Relaxed structures: Sc4CoZnGa2

In Sc4CoZnGa2, one Zn atom in 4 was replaced by Ag or Cd. All runs used one cell of 32 atoms, in which the atoms and the lattice relaxed.

Sc4CoZnGa2 (R-3m), spin-polarized, relaxed in r2SCAN:
{"group": "R-3m", "cell": {"a": 4.666, "c": 22.814}, "sites": [["Co", "3a", 0, 0, 0], ["Ga", "6c", 0, 0, 0.2497], ["Sc", "6c", 0, 0, 0.1221], ["Sc", "6c", 0, 0, 0.3726], ["Zn", "3b", 0, 0, 0.5]]}

Sc4CoZnGa2 (R-3m), spin-polarized, relaxed in r2SCAN+rVV10:
{"group": "R-3m", "cell": {"a": 4.649, "c": 22.737}, "sites": [["Co", "3a", 0, 0, 0], ["Ga", "6c", 0, 0, 0.2497], ["Sc", "6c", 0, 0, 0.1222], ["Sc", "6c", 0, 0, 0.3727], ["Zn", "3b", 0, 0, 0.5]]}

Ag substituting for Zn in Sc4CoZnGa2 (R-3m), 1 in 4, spin-polarized, relaxed in r2SCAN:
{"group": "R-3m", "cell": {"a": 9.349, "c": 22.876}, "sites": [["Ag", "3a", 0, 0, 0], ["Co", "3b", 0, 0, 0.5], ["Co", "9d", 0, 0.5, 0.5], ["Ga", "6c", 0, 0, 0.2502], ["Ga", "18h", 0.0003, 0.5001, 0.7497], ["Sc", "6c", 0, 0, 0.1282], ["Sc", "6c", 0, 0, 0.3779], ["Sc", "18h", 0.0006, 0.5003, 0.1274], ["Sc", "18h", 0.003, 0.5015, 0.3783], ["Zn", "9e", 0, 0.5, 0]]}

Ag substituting for Zn in Sc4CoZnGa2 (R-3m), 1 in 4, spin-polarized, relaxed in PBEsol:
{"group": "R-3m", "cell": {"a": 9.24, "c": 22.508}, "sites": [["Ag", "3a", 0, 0, 0], ["Co", "3b", 0, 0, 0.5], ["Co", "9d", 0, 0.5, 0.5], ["Ga", "6c", 0, 0, 0.2522], ["Ga", "18h", 0.001, 0.5005, 0.7475], ["Sc", "6c", 0, 0, 0.1294], ["Sc", "6c", 0, 0, 0.3798], ["Sc", "18h", 0.0009, 0.5004, 0.1285], ["Sc", "18h", 0.0033, 0.5016, 0.3802], ["Zn", "9e", 0, 0.5, 0]]}

Ag substituting for Zn in Sc4CoZnGa2 (R-3m), 1 in 4, spin-polarized, relaxed in r2SCAN+rVV10:
{"group": "R-3m", "cell": {"a": 9.317, "c": 22.795}, "sites": [["Ag", "3a", 0, 0, 0], ["Co", "3b", 0, 0, 0.5], ["Co", "9d", 0, 0.5, 0.5], ["Ga", "6c", 0, 0, 0.2502], ["Ga", "18h", 0.0003, 0.5001, 0.7496], ["Sc", "6c", 0, 0, 0.1282], ["Sc", "6c", 0, 0, 0.3778], ["Sc", "18h", 0.0006, 0.5003, 0.1274], ["Sc", "18h", 0.003, 0.5015, 0.3782], ["Zn", "9e", 0, 0.5, 0]]}

Cd substituting for Zn in Sc4CoZnGa2 (R-3m), 1 in 4, spin-polarized, relaxed in r2SCAN:
{"group": "R-3m", "cell": {"a": 9.365, "c": 22.9}, "sites": [["Cd", "3a", 0, 0, 0], ["Co", "3b", 0, 0, 0.5], ["Co", "9d", 0, 0.5, 0.5], ["Ga", "6c", 0, 0, 0.2502], ["Ga", "18h", 0.0017, 0.5009, 0.7492], ["Sc", "6c", 0, 0, 0.1295], ["Sc", "6c", 0, 0, 0.3785], ["Sc", "18h", 0.0019, 0.5009, 0.1276], ["Sc", "18h", 0.0067, 0.5033, 0.3789], ["Zn", "9e", 0, 0.5, 0]]}

Cd substituting for Zn in Sc4CoZnGa2 (R-3m), 1 in 4, spin-polarized, relaxed in PBEsol:
{"group": "R-3m", "cell": {"a": 9.257, "c": 22.543}, "sites": [["Cd", "3a", 0, 0, 0], ["Co", "3b", 0, 0, 0.5], ["Co", "9d", 0, 0.5, 0.5], ["Ga", "6c", 0, 0, 0.2522], ["Ga", "18h", 0.0017, 0.5009, 0.7472], ["Sc", "6c", 0, 0, 0.1306], ["Sc", "6c", 0, 0, 0.3803], ["Sc", "18h", 0.002, 0.501, 0.1287], ["Sc", "18h", 0.0062, 0.5031, 0.3808], ["Zn", "9e", 0, 0.5, 0]]}

Cd substituting for Zn in Sc4CoZnGa2 (R-3m), 1 in 4, spin-polarized, relaxed in r2SCAN+rVV10:
{"group": "R-3m", "cell": {"a": 9.333, "c": 22.821}, "sites": [["Cd", "3a", 0, 0, 0], ["Co", "3b", 0, 0, 0.5], ["Co", "9d", 0, 0.5, 0.5], ["Ga", "6c", 0, 0, 0.2502], ["Ga", "18h", 0.0018, 0.5009, 0.7492], ["Sc", "6c", 0, 0, 0.1295], ["Sc", "6c", 0, 0, 0.3784], ["Sc", "18h", 0.0019, 0.5009, 0.1276], ["Sc", "18h", 0.0067, 0.5033, 0.3788], ["Zn", "9e", 0, 0.5, 0]]}
